Crystal record: CuGaS2 (Ima2)

This crystal was modelled from CuAlS2 (P-4m2) by replacing Al by Ga, then rearranging the Ga and Cu atoms into a pattern of space group Ima2.

How was it computed?
r2SCAN: meta-GGA DFT (VASP), gave the structure
HSE06: hybrid DFT (VASP), at the r2SCAN geometry
PBEsol: plane-wave DFT (GPAW), relaxed for itself

Computing times, on virtual CPUs of a shared AMD EPYC server
Method | k-points | One run
r2SCAN (VASP) | 6×6×6 | not given
r2SCAN (GPAW) | 6×6×6 | 17 min on 8 CPUs
PBEsol (GPAW) | 6×6×6 | 9.3 min on 8 CPUs
HSE06 (VASP) | 3×3×3 | not given
One run is the wall time to compute the 16-atom cell from scratch, at fixed geometry with those k-points, plus any analysis of its bands, orbitals and charges, which differs between methods.

The formation energy's elemental references include the S8 molecule.

What does the calculation predict?
Property | Method and value
Band gap (eV) | r2SCAN gives 0.00, HSE06 gives 0.65, PBEsol gives 0.00
Formation energy (eV/atom) | r2SCAN gives −0.666, PBEsol gives −0.569
Volume per atom (Å³) | r2SCAN gives 18.67, PBEsol gives 18.66

It has no band gap in r2SCAN.

What has been measured?
A sample of this composition has been made, with a cell that fits I-42d (Romero et al., 2011).

What is known of its stability?
At 0 K, the machine-learned potential SevenNet-0 finds no imaginary vibration at the zone centre. In r2SCAN another ordering, of space group P-4m2, lies 45 meV/atom lower.

Where are the atoms?
data_CuGaS2
_symmetry_space_group_name_H-M 'Ima2'
_symmetry_Int_Tables_number 46
_cell_length_a 7.518
_cell_length_b 7.505
_cell_length_c 10.587
_cell_angle_alpha 90
_cell_angle_beta 90
_cell_angle_gamma 90
loop_
_atom_site_label
_atom_site_fract_x
_atom_site_fract_y
_atom_site_fract_z
Ga1 0 0 0.0086
Ga2 0.25 0.226 0.2503
Cu1 0 0 0.4945
S1 0.25 0.5026 0.3718
S2 0.0007 0.7442 0.1242
S3 0.75 0.0049 0.3784
Cu2 0.75 0.2416 0.248